Relaxed structures: In2GaAs2Sb

In In2GaAs2Sb, every Ga atom was replaced by B or Al. Each began in the structure of In2GaAs2Sb, and the atoms and the lattice relaxed within its symmetry.

In2BAs2Sb (I-4m2), relaxed in PBEsol (VASP):
{"group": "I-4m2", "cell": {"a": 4.012, "c": 18.283}, "sites": [["As", "4f", 0, 0.5, 0.5562], ["B", "2a", 0, 0, 0], ["In", "4e", 0, 0, 0.3533], ["Sb", "2c", 0, 0.5, 0.25]]}

In2AlAs2Sb (I-4m2), held on the lattice of In2GaAs2Sb, relaxed in r2SCAN (VASP):
{"group": "I-4m2", "cell": {"a": 4.321, "c": 18.39}, "sites": [["Al", "2a", 0, 0, 0], ["As", "4f", 0, 0.5, 0.5702], ["In", "4e", 0, 0, 0.3453], ["Sb", "2c", 0, 0.5, 0.25]]}

In2AlAs2Sb (I-4m2), held on the lattice of In2GaAs2Sb, relaxed in PBEsol (VASP):
{"group": "I-4m2", "cell": {"a": 4.31, "c": 18.282}, "sites": [["Al", "2a", 0, 0, 0], ["As", "4f", 0, 0.5, 0.5705], ["In", "4e", 0, 0, 0.3452], ["Sb", "2c", 0, 0.5, 0.25]]}
